Relaxed structures: La2PtSi6

In La2PtSi6, every Pt atom was replaced by Ni or Pd. Each began in the structure of La2PtSi6, and the atoms and the lattice relaxed within its symmetry.

La2NiSi6 (Amm2), held on the lattice of La2PtSi6, relaxed in PBEsol (VASP):
{"group": "Amm2", "cell": {"a": 4.086, "b": 3.987, "c": 22.072}, "sites": [["La", "2b", 0.5, 0, 0.2182], ["La", "2b", 0.5, 0, 0.8901], ["Ni", "2a", 0, 0, 0.4482], ["Si", "2a", 0, 0, 0.0011], ["Si", "2a", 0, 0, 0.1091], ["Si", "2a", 0, 0, 0.3401], ["Si", "2a", 0, 0, 0.7777], ["Si", "2b", 0.5, 0, 0.5005], ["Si", "2b", 0.5, 0, 0.6081]]}
